Relaxed structures: LiBr

Films of LiBr with (10-10) faces were cut to different thicknesses. Each has the bulk's composition, and bare surfaces. The in-plane lattice was held at the bulk's, and all atoms relaxed.

LiBr (P63mc), relaxed in PBEsol (VASP):
{"group": "P6_3mc", "cell": {"a": 4.138, "c": 6.609}, "sites": [["Br", "2b", "1/3", "2/3", 0.9968], ["Li", "2b", "1/3", "2/3", 0.3782]]}

LiBr (P63mc), relaxed in PBEsol+D3 (GPAW):
{"group": "P6_3mc", "cell": {"a": 4.122, "c": 6.439}, "sites": [["Br", "2b", "1/3", "2/3", 0.9934], ["Li", "2b", "1/3", "2/3", 0.3816]]}

The (10-10) surface of LiBr (P63mc), 3.6 Å film, relaxed in PBEsol (VASP):
4
Lattice="4.1374 0 0 0 6.6112 0 0 0 14.194" pbc="T T F"
Br 2.069 6.478 6.278
Li 0 0.959 6.923
Li 2.069 4.265 7.271
Br 0 3.173 7.916

The (10-10) surface of LiBr (P63mc), 3.6 Å film, relaxed in PBEsol+D3 (GPAW):
4
Lattice="4.1203 0 0 0 6.4462 0 0 0 14.194" pbc="T T F"
Br 2.06 6.324 6.175
Li 0 0.928 6.927
Li 2.06 4.151 7.267
Br 0 3.101 8.019

The (10-10) surface of LiBr (P63mc), 7.2 Å film, relaxed in PBEsol (VASP):
8
Lattice="4.1374 0 0 0 6.6112 0 0 0 17.7758" pbc="T T F"
Br 2.069 0.01 6.36
Li 2.069 4.318 7.025
Li 0 0.7 7.506
Br 0 3.236 7.807
Br 0 6.542 9.969
Li 0 4.005 10.27
Li 2.069 1.013 10.751
Br 2.069 3.316 11.416

The (10-10) surface of LiBr (P63mc), 7.2 Å film, relaxed in PBEsol+D3 (GPAW):
8
Lattice="4.1203 0 0 0 6.4462 0 0 0 17.7758" pbc="T T F"
Br 2.06 0.036 6.291
Li 2.06 4.193 7.012
Li 0 0.668 7.476
Br 0 3.161 7.855
Br 0 6.384 9.921
Li 0 3.891 10.3
Li 2.06 0.97 10.764
Br 2.06 3.259 11.485

The (10-10) surface of LiBr (P63mc), 10.7 Å film, relaxed in PBEsol (VASP):
12
Lattice="4.1374 0 0 0 6.6112 0 0 0 21.3577" pbc="T T F"
Br 2.069 0.057 6.383
Li 2.069 4.344 6.95
Li 0 0.72 7.566
Br 0 3.277 7.759
Br 0 6.562 10.016
Li 0 4.046 10.174
Li 2.069 0.741 11.184
Br 2.069 3.257 11.342
Br 2.069 6.583 13.599
Li 2.069 4.025 13.792
Li 0 1.039 14.407
Br 0 3.363 14.975

The (10-10) surface of LiBr (P63mc), 10.7 Å film, relaxed in PBEsol+D3 (GPAW):
12
Lattice="4.1203 0 0 0 6.4462 0 0 0 21.3577" pbc="T T F"
Br 2.06 0.09 6.347
Li 2.06 4.192 6.867
Li 0 0.677 7.579
Br 0 3.213 7.77
Br 0 6.429 10.011
Li 0 3.933 10.173
Li 2.06 0.71 11.185
Br 2.06 3.206 11.346
Br 2.06 6.436 13.588
Li 2.06 3.9 13.779
Li 0 0.969 14.491
Br 0 3.313 15.011

The (10-10) surface of LiBr (P63mc), 14.3 Å film, relaxed in PBEsol (VASP):
16
Lattice="4.1374 0 0 0 6.6112 0 0 0 24.9396" pbc="T T F"
Br 2.069 0.074 6.391
Li 2.069 4.356 6.935
Li 0 0.731 7.579
Br 0 3.293 7.745
Br 0 6.586 10.029
Li 0 4.076 10.151
Li 2.069 0.75 11.224
Br 2.069 3.275 11.315
Br 2.069 6.58 13.625
Li 2.069 4.056 13.716
Li 0 0.77 14.789
Br 0 3.28 14.91
Br 0 6.598 17.195
Li 0 4.037 17.361
Li 2.069 1.05 18.005
Br 2.069 3.379 18.549

The (10-10) surface of LiBr (P63mc), 14.3 Å film, relaxed in PBEsol+D3 (GPAW):
16
Lattice="4.1203 0 0 0 6.4462 0 0 0 24.9396" pbc="T T F"
Br 2.06 0.109 6.362
Li 2.06 4.206 6.855
Li 0 0.69 7.6
Br 0 3.23 7.759
Br 0 0.002 10.033
Li 0 3.955 10.154
Li 2.06 0.71 11.232
Br 2.06 3.214 11.32
Br 2.06 6.437 13.62
Li 2.06 3.933 13.708
Li 0 0.732 14.786
Br 0 3.225 14.906
Br 0 0.007 17.181
Li 0 3.913 17.34
Li 2.06 0.983 18.085
Br 2.06 3.332 18.578
